Relaxed structures: GaP

Biaxial strain was applied to GaP in the (001) plane. Positive strain is tensile. The atoms and the rest of the lattice relaxed, so that the only stress is the imposed one.

GaP (F-43m), relaxed in PBE+D3(BJ) (SIESTA):
{"group": "F-43m", "cell": {"a": 5.477}, "sites": [["Ga", "4a", 0, 0, 0], ["P", "4c", 0.25, 0.25, 0.25]]}

GaP (F-43m), -2.4% biaxial strain in the (001) plane, relaxed in PBEsol (Quantum ESPRESSO):
{"group": "I-4m2", "cell": {"a": 3.753, "c": 5.55}, "sites": [["Ga", "2a", 0, 0, 0], ["P", "2d", 0, 0.5, 0.75]]}

GaP (F-43m), -2.4% biaxial strain in the (001) plane, relaxed in SCAN (VASP):
{"group": "I-4m2", "cell": {"a": 3.764, "c": 5.55}, "sites": [["Ga", "2a", 0, 0, 0], ["P", "2d", 0, 0.5, 0.75]]}

GaP (F-43m), -2.4% biaxial strain in the (001) plane, relaxed in PBE+D3(BJ) (SIESTA):
{"group": "I-4m2", "cell": {"a": 3.78, "c": 5.592}, "sites": [["Ga", "2a", 0, 0, 0], ["P", "2d", 0, 0.5, 0.75]]}

GaP (F-43m), -1.2% biaxial strain in the (001) plane, relaxed in PBEsol (Quantum ESPRESSO):
{"group": "I-4m2", "cell": {"a": 3.799, "c": 5.494}, "sites": [["Ga", "2a", 0, 0, 0], ["P", "2d", 0, 0.5, 0.75]]}

GaP (F-43m), -1.2% biaxial strain in the (001) plane, relaxed in SCAN (VASP):
{"group": "I-4m2", "cell": {"a": 3.81, "c": 5.499}, "sites": [["Ga", "2a", 0, 0, 0], ["P", "2d", 0, 0.5, 0.75]]}

GaP (F-43m), -1.2% biaxial strain in the (001) plane, relaxed in PBE+D3(BJ) (SIESTA):
{"group": "I-4m2", "cell": {"a": 3.826, "c": 5.535}, "sites": [["Ga", "2a", 0, 0, 0], ["P", "2d", 0, 0.5, 0.75]]}

GaP (F-43m), +1.2% biaxial strain in the (001) plane, relaxed in PBEsol (Quantum ESPRESSO):
{"group": "I-4m2", "cell": {"a": 3.892, "c": 5.374}, "sites": [["Ga", "2a", 0, 0, 0], ["P", "2d", 0, 0.5, 0.75]]}

GaP (F-43m), +1.2% biaxial strain in the (001) plane, relaxed in SCAN (VASP):
{"group": "I-4m2", "cell": {"a": 3.903, "c": 5.403}, "sites": [["Ga", "2a", 0, 0, 0], ["P", "2d", 0, 0.5, 0.75]]}

GaP (F-43m), +1.2% biaxial strain in the (001) plane, relaxed in PBE+D3(BJ) (SIESTA):
{"group": "I-4m2", "cell": {"a": 3.919, "c": 5.42}, "sites": [["Ga", "2a", 0, 0, 0], ["P", "2d", 0, 0.5, 0.75]]}

GaP (F-43m), +2.4% biaxial strain in the (001) plane, relaxed in PBEsol (Quantum ESPRESSO):
{"group": "I-4m2", "cell": {"a": 3.938, "c": 5.315}, "sites": [["Ga", "2a", 0, 0, 0], ["P", "2c", 0, 0.5, 0.25]]}

GaP (F-43m), +2.4% biaxial strain in the (001) plane, relaxed in SCAN (VASP):
{"group": "I-4m2", "cell": {"a": 3.949, "c": 5.339}, "sites": [["Ga", "2a", 0, 0, 0], ["P", "2d", 0, 0.5, 0.75]]}

GaP (F-43m), +2.4% biaxial strain in the (001) plane, relaxed in PBE+D3(BJ) (SIESTA):
{"group": "I-4m2", "cell": {"a": 3.966, "c": 5.361}, "sites": [["Ga", "2a", 0, 0, 0], ["P", "2c", 0, 0.5, 0.25]]}

GaP (F-43m), +2.4% biaxial strain in the (001) plane, other dimensions held, relaxed in PBEsol (Quantum ESPRESSO):
{"group": "I-4m2", "cell": {"a": 3.938, "c": 5.438}, "sites": [["Ga", "2a", 0, 0, 0], ["P", "2c", 0, 0.5, 0.25]]}

GaP (F-43m), +2.4% biaxial strain in the (001) plane, other dimensions held, relaxed in SCAN (VASP):
{"group": "I-4m2", "cell": {"a": 3.949, "c": 5.454}, "sites": [["Ga", "2a", 0, 0, 0], ["P", "2d", 0, 0.5, 0.75]]}

GaP (F-43m), +2.4% biaxial strain in the (001) plane, other dimensions held, relaxed in PBE+D3(BJ) (SIESTA):
{"group": "I-4m2", "cell": {"a": 3.966, "c": 5.477}, "sites": [["Ga", "2a", 0, 0, 0], ["P", "2c", 0, 0.5, 0.25]]}
